Magnetic moments of NaCr2F7 (C2/c)

The starting structure is that of LiMn2F7 (C2/c), with Mn replaced by Cr, and Li replaced by Na.

Method
VASP relaxed the atoms and the lattice in PBE+U, with PBE PAW potentials (F, Na_pv, Cr_pv), a 520 eV cutoff, Gaussian smearing of 0.05 eV, U = 3.7 eV on Cr d and 5×5×4 k-points along the computed cell's own vectors. r2SCAN was run once at that geometry, with no U, from the same starting spins. Its potential for Cr has the 3p shell in the core. The spins are collinear and spin–orbit coupling is left out, so no moment has an orbital part. An atom's moment is the part within a sphere round it, so the atoms' moments needn't add up to the cell's. In a test, such moments on V to Ni lay typically 0.2 to 0.4 μB from measured ordered moments. In a test, a search of spin orders like the one below ended with antiparallel spins for three in four known antiferromagnets, and with parallel ones for seven in eight ferromagnets.

Computing times, on virtual CPUs of a shared server
Method | k-points | Work | Runs | Total CPU time
PBE+U (VASP) | 5×5×4 | 1 cell of 20 atoms, relaxed | 6 | 7 h
r2SCAN (VASP) | 5×5×4 | 1 cell of 20 atoms, fixed geometry | 1 | 3.8 h
A total includes any relaxation, mostly from another method's geometry, and further runs for band edges, spin states, other properties or references, whose cells and meshes can differ.

The PBE+U formation energy is against the pure elements, each relaxed by the same method but with no U on Cr. It includes the fitted corrections of Wang et al. (2021) that the Materials Project uses: −0.462 eV for each F and −1.999 eV for each Cr. In a test on known compounds, such values lay typically 0.05 eV per atom from measured enthalpies, and over 0.18 in one case of ten. It doesn't show whether the crystal is stable against other compounds.

Structure
The crystal is monoclinic (C2/c). Its 20-atom cell in extended XYZ format, in Å:
20
Lattice="9.4055 -2.5048 0.3315 9.4055 2.5048 0.3315 0.1882 0 5.509" pbc="T T T"
F 8.07 0.279 0.769
F 8.164 -0.279 3.524
F 16.434 0.269 0.636
F 16.528 -0.269 3.39
F 5.831 -0.626 2.042
F 5.925 0.626 4.796
F 13.074 -0.626 1.376
F 13.168 0.626 4.13
F 2.471 0.269 2.782
F 2.565 -0.269 5.536
F 10.836 0.279 2.649
F 10.93 -0.279 5.403
F 9.547 1.913 4.463
F 9.453 -1.913 1.709
Na 4.703 -1.252 0.166
Na 4.797 1.252 2.92
Cr 7.716 1.235 4.667
Cr 7.622 -1.235 1.913
Cr 11.377 1.235 4.259
Cr 11.283 -1.235 1.505

Spin moments in μB, in the same order of atoms:
PBE+U: 0.00 0.00 0.00 0.00 −0.01 0.01 0.01 −0.01 0.00 0.00 0.00 0.00 0.00 0.00 0.00 0.00 2.90 −2.90 −2.90 2.90
r2SCAN: 0.00 0.00 0.00 0.00 −0.02 0.02 0.02 −0.02 0.00 0.00 0.00 0.00 0.00 0.00 0.00 0.00 2.84 −2.84 −2.84 2.84

Results
Net spin moment of the 20-atom cell: PBE+U gives 0.00 μB, r2SCAN gives 0.00 μB
Formation energy: PBE+U gives −3.061 eV/atom
Volume: PBE+U gives 12.96 Å³ per atom

In PBE+U the state given has antiparallel spins that cancel, and a gap at the computed k-points. Its spins started with sizes of 4 μB on Cr. The crystal was first relaxed from a start with parallel spins, and two other patterns of signs were then tried at that geometry. The lower lay 2 meV per atom of Cr below the first state, so it was relaxed in its turn and is the one given. The first had parallel spins, with a net moment of 12.00 μB for this cell. So small a difference leaves the true order open. The relaxation kept the symmetry of the atoms and their starting spins. Any distortions of under 0.02 Å were then averaged out.